Trigonal FeCo5Pd2 from first principles

The starting structure is that of Co (P6_3/mmc), with 1/4 of the Co replaced by Pd and 1/8 of the Co replaced by Fe in one ordered arrangement.

Method
The DFT code relaxed the cell in LDA, with the DFT code's soft PAW datasets, plane waves to 420 eV, Gaussian smearing of 0.1 eV. That geometry also served for r2SCAN. A copy was also relaxed with the machine-learned potential MACE-MPA-0.

Computing times, on virtual CPUs of a shared Intel Xeon (Granite Rapids) server
Method | k-points | One run
LDA | 18×18×3 | 85 s on 16 CPUs
r2SCAN | 18×18×3 | 3.3 min on 4 CPUs
MACE-MPA-0 | n/a | under 1 s on 1 CPU
One run is the wall time to compute the 8-atom cell from scratch, at fixed geometry with those k-points, plus any analysis of its bands, orbitals and charges, which differs between methods.

The density of states is a broadened average over interpolated bands, and can be 20% or more from the value at the Fermi level itself. The spins were started parallel, and another order may lie lower.

Structure
The crystal is trigonal (P3m1). Its primitive cell in extended XYZ format, in Å:
8
Lattice="2.5368 0 0 -1.2684 2.1969 0 0 0 16.2631" pbc="T T T"
Fe 0 0 2.775
Co 1.268 0.732 0.802
Co 1.268 0.732 9.465
Co 0 0 11.337
Co 1.268 0.732 13.266
Co 0 0 15.165
Pd 1.268 0.732 4.913
Pd 0 0 7.329

Properties
Property | LDA | MACE-MPA-0 | r2SCAN
Formation energy (eV/atom) | 0.095 | 0.067 | n/a
Spin moment per atom (μB) | 1.36 | n/a | 1.54
Volume per atom (Å³) | 11.33 | 12.37 | n/a
Bulk modulus (GPa) | n/a | 172 | n/a
Density of states at E_F (states/eV per atom) | 0.96 | n/a | 0.84

It has no band gap in LDA.

Stability
At 0 K, MACE-MPA-0 finds no imaginary vibration at the zone centre. In LDA it is unstable against its elements.